Relaxed structures: HfZr2N3

One point defect at a time was put into HfZr2N3: N vacancy (next to 6 Zr); Hf vacancy. The perfect cell has 24 atoms. Its lattice was held, and the atoms relaxed.

A neutral N vacancy (next to 6 Zr) in HfZr2N3 (P-3m1), 24-atom cell, relaxed in PBEsol (VASP):
{"group": "P-3m1", "cell": {"a": 6.401, "c": 7.877}, "sites": [["Hf", "1b", 0, 0, 0.5], ["Hf", "3f", 0, 0.5, 0.5], ["N", "2d", "1/3", "2/3", 0.6597], ["N", "3e", 0, 0.5, 0], ["N", "6i", 0.1667, 0.3334, 0.341], ["Zr", "2d", "1/3", "2/3", 0.1636], ["Zr", "6i", 0.1703, 0.3406, 0.8306]]}

A neutral Hf vacancy in HfZr2N3 (P-3m1), 24-atom cell, relaxed in PBEsol (VASP):
{"group": "P-3m1", "cell": {"a": 6.401, "c": 7.877}, "sites": [["Hf", "3f", 0, 0.5, 0.5], ["N", "1a", 0, 0, 0], ["N", "2d", "1/3", "2/3", 0.6596], ["N", "3e", 0, 0.5, 0], ["N", "6i", 0.1744, 0.3488, 0.3322], ["Zr", "2d", "1/3", "2/3", 0.1576], ["Zr", "6i", 0.1633, 0.3267, 0.8261]]}
